Relaxed structures: NbMoSi2C4

In NbMoSi2C4, one Mo atom in 4 was replaced by Al, In or Ta. All runs used one cell of 32 atoms, in which the atoms and the lattice relaxed.

Al substituting for Mo in NbMoSi2C4 (P3m1), 1 in 4, relaxed in r2SCAN:
{"group": "P3m1", "cell": {"a": 6.356, "c": 10.932}, "sites": [["Al", "1a", 0, 0, 0.8189], ["C", "1a", 0, 0, 0.0048], ["C", "1a", 0, 0, 0.5116], ["C", "1b", "1/3", "2/3", 0.2351], ["C", "1c", "2/3", "1/3", 0.7472], ["C", "3d", 0.1643, 0.3286, 0.7395], ["C", "3d", 0.3333, 0.1667, 0.2319], ["C", "3d", 0.5001, 0.0002, 0.5154], ["C", "3d", 0.5002, 0.0003, 0.0092], ["Mo", "3d", 0.0172, 0.5086, 0.8159], ["Nb", "1a", 0, 0, 0.3126], ["Nb", "3d", 0.5009, 0.0017, 0.3153], ["Si", "1b", "1/3", "2/3", 0.0547], ["Si", "1c", "2/3", "1/3", 0.564], ["Si", "3d", 0.1654, 0.3307, 0.5624], ["Si", "3d", 0.3309, 0.1655, 0.0582]]}

Al substituting for Mo in NbMoSi2C4 (P3m1), 1 in 4, relaxed in PBEsol:
{"group": "P3m1", "cell": {"a": 6.324, "c": 10.925}, "sites": [["Al", "1a", 0, 0, 0.8209], ["C", "1a", 0, 0, 0.006], ["C", "1a", 0, 0, 0.5114], ["C", "1b", "1/3", "2/3", 0.2345], ["C", "1c", "2/3", "1/3", 0.7452], ["C", "3d", 0.0002, 0.5001, 0.5147], ["C", "3d", 0.1649, 0.3298, 0.7399], ["C", "3d", 0.3342, 0.1671, 0.2321], ["C", "3d", 0.5001, 0.0002, 0.0083], ["Mo", "3d", 0.014, 0.507, 0.8163], ["Nb", "1a", 0, 0, 0.3133], ["Nb", "3d", 0.5006, 0.0012, 0.3163], ["Si", "1b", "1/3", "2/3", 0.0549], ["Si", "1c", "2/3", "1/3", 0.563], ["Si", "3d", 0.1654, 0.3308, 0.5624], ["Si", "3d", 0.3314, 0.1657, 0.0577]]}

Al substituting for Mo in NbMoSi2C4 (P3m1), 1 in 4, relaxed in r2SCAN+SOC:
{"group": "P3m1", "cell": {"a": 6.356, "c": 10.932}, "sites": [["Al", "1a", 0, 0, 0.8188], ["C", "1a", 0, 0, 0.0048], ["C", "1a", 0, 0, 0.5115], ["C", "1b", "1/3", "2/3", 0.2351], ["C", "1c", "2/3", "1/3", 0.7474], ["C", "3d", 0.1644, 0.3287, 0.7394], ["C", "3d", 0.3334, 0.1667, 0.232], ["C", "3d", 0.5001, 0.0002, 0.5154], ["C", "3d", 0.5002, 0.0003, 0.0092], ["Mo", "3d", 0.0172, 0.5086, 0.8159], ["Nb", "1a", 0, 0, 0.3124], ["Nb", "3d", 0.5009, 0.0018, 0.3153], ["Si", "1b", "1/3", "2/3", 0.0548], ["Si", "1c", "2/3", "1/3", 0.5639], ["Si", "3d", 0.1653, 0.3307, 0.5623], ["Si", "3d", 0.3309, 0.1654, 0.0582]]}

Al substituting for Mo in NbMoSi2C4 (P3m1), 1 in 4, relaxed in HSE06:
{"group": "P3m1", "cell": {"a": 6.337, "c": 10.899}, "sites": [["Al", "1a", 0, 0, 0.8182], ["C", "1a", 0, 0, 0.0044], ["C", "1a", 0, 0, 0.5098], ["C", "1b", "1/3", "2/3", 0.2374], ["C", "1c", "2/3", "1/3", 0.7528], ["C", "3d", 0.1655, 0.331, 0.7384], ["C", "3d", 0.3328, 0.1664, 0.2327], ["C", "3d", 0.5001, 0.0003, 0.0098], ["C", "3d", 0.5005, 0.0009, 0.5146], ["Mo", "3d", 0.0207, 0.5103, 0.8164], ["Nb", "1a", 0, 0, 0.3119], ["Nb", "3d", 0.5014, 0.0027, 0.3149], ["Si", "1b", "1/3", "2/3", 0.0542], ["Si", "1c", "2/3", "1/3", 0.5646], ["Si", "3d", 0.1655, 0.331, 0.5615], ["Si", "3d", 0.3305, 0.1652, 0.058]]}

In substituting for Mo in NbMoSi2C4 (P3m1), 1 in 4, relaxed in r2SCAN:
{"group": "P3m1", "cell": {"a": 6.379, "c": 11.068}, "sites": [["C", "1a", 0, 0, 0.0261], ["C", "1a", 0, 0, 0.5116], ["C", "1b", "1/3", "2/3", 0.2312], ["C", "1c", "2/3", "1/3", 0.7424], ["C", "3d", 0.1772, 0.3543, 0.7321], ["C", "3d", 0.3381, 0.1691, 0.2364], ["C", "3d", 0.5004, 0.0009, 0.0109], ["C", "3d", 0.5007, 0.0013, 0.5111], ["In", "1a", 0, 0, 0.8267], ["Mo", "3d", 0.0099, 0.5049, 0.8148], ["Nb", "1a", 0, 0, 0.312], ["Nb", "3d", 0.0048, 0.5024, 0.3147], ["Si", "1b", "1/3", "2/3", 0.0545], ["Si", "1c", "2/3", "1/3", 0.5624], ["Si", "3d", 0.1669, 0.3339, 0.5579], ["Si", "3d", 0.3364, 0.1682, 0.064]]}

In substituting for Mo in NbMoSi2C4 (P3m1), 1 in 4, relaxed in PBEsol:
{"group": "P3m1", "cell": {"a": 6.344, "c": 11.059}, "sites": [["C", "1a", 0, 0, 0.0264], ["C", "1a", 0, 0, 0.5122], ["C", "1b", "1/3", "2/3", 0.2313], ["C", "1c", "2/3", "1/3", 0.7396], ["C", "3d", 0.1791, 0.3582, 0.7329], ["C", "3d", 0.337, 0.1685, 0.2361], ["C", "3d", 0.5003, 0.0005, 0.0103], ["C", "3d", 0.5003, 0.0007, 0.5099], ["In", "1a", 0, 0, 0.8277], ["Mo", "3d", 0.0047, 0.5024, 0.8159], ["Nb", "1a", 0, 0, 0.314], ["Nb", "3d", 0.0039, 0.502, 0.3152], ["Si", "1b", "1/3", "2/3", 0.0549], ["Si", "1c", "2/3", "1/3", 0.5606], ["Si", "3d", 0.1673, 0.3345, 0.5583], ["Si", "3d", 0.3366, 0.1683, 0.0631]]}

In substituting for Mo in NbMoSi2C4 (P3m1), 1 in 4, relaxed in r2SCAN+SOC:
{"group": "P3m1", "cell": {"a": 6.38, "c": 11.066}, "sites": [["C", "1a", 0, 0, 0.0262], ["C", "1a", 0, 0, 0.5118], ["C", "1b", "1/3", "2/3", 0.231], ["C", "1c", "2/3", "1/3", 0.7422], ["C", "3d", 0.1773, 0.3547, 0.7322], ["C", "3d", 0.338, 0.169, 0.2365], ["C", "3d", 0.5005, 0.0009, 0.0109], ["C", "3d", 0.5007, 0.0013, 0.511], ["In", "1a", 0, 0, 0.8267], ["Mo", "3d", 0.0093, 0.5047, 0.8147], ["Nb", "1a", 0, 0, 0.3124], ["Nb", "3d", 0.005, 0.5025, 0.3146], ["Si", "1b", "1/3", "2/3", 0.0544], ["Si", "1c", "2/3", "1/3", 0.5623], ["Si", "3d", 0.167, 0.334, 0.5579], ["Si", "3d", 0.3364, 0.1682, 0.064]]}

In substituting for Mo in NbMoSi2C4 (P3m1), 1 in 4, relaxed in HSE06:
{"group": "P3m1", "cell": {"a": 6.357, "c": 11.038}, "sites": [["C", "1a", 0, 0, 0.0246], ["C", "1a", 0, 0, 0.5091], ["C", "1b", "1/3", "2/3", 0.2341], ["C", "1c", "2/3", "1/3", 0.7493], ["C", "3d", 0.1767, 0.3534, 0.7305], ["C", "3d", 0.3368, 0.1684, 0.2367], ["C", "3d", 0.5005, 0.001, 0.0117], ["C", "3d", 0.5011, 0.0022, 0.5104], ["In", "1a", 0, 0, 0.8256], ["Mo", "3d", 0.0178, 0.5089, 0.8158], ["Nb", "1a", 0, 0, 0.3115], ["Nb", "3d", 0.0027, 0.5013, 0.3143], ["Si", "1b", "1/3", "2/3", 0.0533], ["Si", "1c", "2/3", "1/3", 0.5641], ["Si", "3d", 0.167, 0.334, 0.5569], ["Si", "3d", 0.3358, 0.1679, 0.0638]]}

Ta substituting for Mo in NbMoSi2C4 (P3m1), 1 in 4, relaxed in r2SCAN:
{"group": "P3m1", "cell": {"a": 6.352, "c": 11.033}, "sites": [["C", "1a", 0, 0, 0.0089], ["C", "1a", 0, 0, 0.5205], ["C", "1b", "1/3", "2/3", 0.2358], ["C", "1c", "2/3", "1/3", 0.731], ["C", "3d", 0.001, 0.5005, 0.5108], ["C", "3d", 0.0015, 0.5008, 0.0133], ["C", "3d", 0.1781, 0.3563, 0.74], ["C", "3d", 0.3282, 0.1641, 0.2336], ["Mo", "3d", 0.5065, 0.013, 0.8185], ["Nb", "1a", 0, 0, 0.3191], ["Nb", "3d", 0.5011, 0.0022, 0.3131], ["Si", "1b", "1/3", "2/3", 0.061], ["Si", "1c", "2/3", "1/3", 0.5565], ["Si", "3d", 0.1686, 0.3372, 0.5611], ["Si", "3d", 0.3325, 0.1663, 0.0579], ["Ta", "1a", 0, 0, 0.8145]]}

Ta substituting for Mo in NbMoSi2C4 (P3m1), 1 in 4, relaxed in PBEsol:
{"group": "P3m1", "cell": {"a": 6.316, "c": 11.028}, "sites": [["C", "1a", 0, 0, 0.0082], ["C", "1a", 0, 0, 0.5203], ["C", "1b", "1/3", "2/3", 0.2357], ["C", "1c", "2/3", "1/3", 0.7308], ["C", "3d", 0.001, 0.5005, 0.5097], ["C", "3d", 0.0015, 0.5007, 0.0127], ["C", "3d", 0.1786, 0.3571, 0.7398], ["C", "3d", 0.3276, 0.1638, 0.2334], ["Mo", "3d", 0.5065, 0.0129, 0.8196], ["Nb", "1a", 0, 0, 0.3209], ["Nb", "3d", 0.5011, 0.0022, 0.314], ["Si", "1b", "1/3", "2/3", 0.0603], ["Si", "1c", "2/3", "1/3", 0.5565], ["Si", "3d", 0.1687, 0.3374, 0.5612], ["Si", "3d", 0.3324, 0.1662, 0.0576], ["Ta", "1a", 0, 0, 0.8152]]}

Ta substituting for Mo in NbMoSi2C4 (P3m1), 1 in 4, relaxed in r2SCAN+SOC:
{"group": "P3m1", "cell": {"a": 6.352, "c": 11.034}, "sites": [["C", "1a", 0, 0, 0.0089], ["C", "1a", 0, 0, 0.5203], ["C", "1b", "1/3", "2/3", 0.2359], ["C", "1c", "2/3", "1/3", 0.731], ["C", "3d", 0.001, 0.5005, 0.5108], ["C", "3d", 0.0015, 0.5008, 0.0134], ["C", "3d", 0.1781, 0.3561, 0.7399], ["C", "3d", 0.3285, 0.1642, 0.2336], ["Mo", "3d", 0.5064, 0.0129, 0.8185], ["Nb", "1a", 0, 0, 0.319], ["Nb", "3d", 0.501, 0.0021, 0.3132], ["Si", "1b", "1/3", "2/3", 0.0611], ["Si", "1c", "2/3", "1/3", 0.5565], ["Si", "3d", 0.1686, 0.3371, 0.5609], ["Si", "3d", 0.3325, 0.1663, 0.0579], ["Ta", "1a", 0, 0, 0.8146]]}

Ta substituting for Mo in NbMoSi2C4 (P3m1), 1 in 4, relaxed in HSE06:
{"group": "P3m1", "cell": {"a": 6.333, "c": 10.995}, "sites": [["C", "1a", 0, 0, 0.0082], ["C", "1a", 0, 0, 0.5214], ["C", "1b", "1/3", "2/3", 0.2371], ["C", "1c", "2/3", "1/3", 0.7305], ["C", "3d", 0.001, 0.5005, 0.51], ["C", "3d", 0.0015, 0.5008, 0.0134], ["C", "3d", 0.1804, 0.3609, 0.7414], ["C", "3d", 0.3274, 0.1637, 0.2345], ["Mo", "3d", 0.5071, 0.0143, 0.8184], ["Nb", "1a", 0, 0, 0.3188], ["Nb", "3d", 0.5013, 0.0027, 0.3128], ["Si", "1b", "1/3", "2/3", 0.061], ["Si", "1c", "2/3", "1/3", 0.5558], ["Si", "3d", 0.1689, 0.3377, 0.5603], ["Si", "3d", 0.3327, 0.1663, 0.0577], ["Ta", "1a", 0, 0, 0.8139]]}
